Crystal record: ZrIrSb (P-62m)

This crystal was modelled from ZrIrSn (P-62m) by replacing Sn by Sb.

Method
We optimised the atoms and lattice with plane-wave r2SCAN, keeping the symmetry. For comparison we relaxed it with the hybrid HSE06, PBEsol and the machine-learned potential PET-MAD-S 1.6.

Computing times, on virtual CPUs of a shared AMD EPYC server
Method | k-points | One run
r2SCAN | 5×5×9 | 81 s on 1 CPU
PBEsol | 5×5×9 | 50 s on 1 CPU
r2SCAN+SOC | 5×5×9 | 2.2 min on 2 CPUs
HSE06 | 5×5×9 | 91 s on 8 CPUs
PET-MAD-S 1.6 | n/a | under 1 s on 1 CPU
One run is the wall time to compute the 9-atom cell from scratch, at fixed geometry with those k-points, plus any analysis of its bands, orbitals and charges, which differs between methods.

A machine-learned potential finds that this structure, once disturbed, distorts and gains at least 46 meV per atom.

Structure
The crystal is hexagonal (P-62m). Its primitive cell in POSCAR format:
ZrIrSb
1.0
7.1168 0 0
-3.5584 6.1634 0
0 0 4.031
Zr Sb Ir
3 3 3
Direct
0 0.6071 0
0.6071 0 0
0.3929 0.3929 0
0 0.2752 0.5
0.2752 0 0.5
0.7248 0.7248 0.5
0 0 0
0.6667 0.3333 0.5
0.3333 0.6667 0.5

Stability
At 0 K, PBEsol finds it unstable, with imaginary vibration at the zone centre (down to 50i cm⁻¹).

Properties
Property | r2SCAN | HSE06 | PBEsol | PET-MAD-S 1.6
Formation energy (eV/atom) | −0.751 | −0.864 | −0.666 | −0.745
Volume per atom (Å³) | 19.65 | 19.34 | 19.22 | 19.40
Bulk modulus (GPa) | n/a | n/a | 170 | 165
Shear modulus (GPa) | n/a | n/a | 51 | 46
Debye temperature from elasticity (K) | n/a | n/a | 261 | 248
Highest TO phonon at Γ (cm⁻¹) | n/a | n/a | 218 | 223

It has no band gap in r2SCAN. It has none in HSE06 either.

Experiment
A sample of this composition has been made, with a cell that fits F-43m (Yadav et al., 2021).